Relaxed structures: Pb2ZrTiO6

In Pb2ZrTiO6, every Zr atom was replaced by Sn or Hf. Each began in the structure of Pb2ZrTiO6, and the atoms and the lattice relaxed within its symmetry.

Pb2SnTiO6 (P4mm), relaxed in LDA (VASP):
{"group": "P4mm", "cell": {"a": 3.964, "c": 8.07}, "sites": [["O", "1b", 0.5, 0.5, 0.4947], ["O", "1b", 0.5, 0.5, 0.9744], ["O", "2c", 0, 0.5, 0.263], ["O", "2c", 0, 0.5, 0.7405], ["Pb", "1a", 0, 0, 0.46], ["Pb", "1a", 0, 0, 0.9328], ["Sn", "1b", 0.5, 0.5, 0.2215], ["Ti", "1b", 0.5, 0.5, 0.7195]]}

Pb2HfTiO6 (P4mm), unstable to distortion according to a learned potential, relaxed in LDA (VASP) (doubtful):
{"group": "P4mm", "cell": {"a": 3.967, "c": 8.162}, "sites": [["Hf", "1b", 0.5, 0.5, 0.217], ["O", "1b", 0.5, 0.5, 0.4985], ["O", "1b", 0.5, 0.5, 0.9764], ["O", "2c", 0, 0.5, 0.2632], ["O", "2c", 0, 0.5, 0.743], ["Pb", "1a", 0, 0, 0.4577], ["Pb", "1a", 0, 0, 0.9297], ["Ti", "1b", 0.5, 0.5, 0.7181]]}
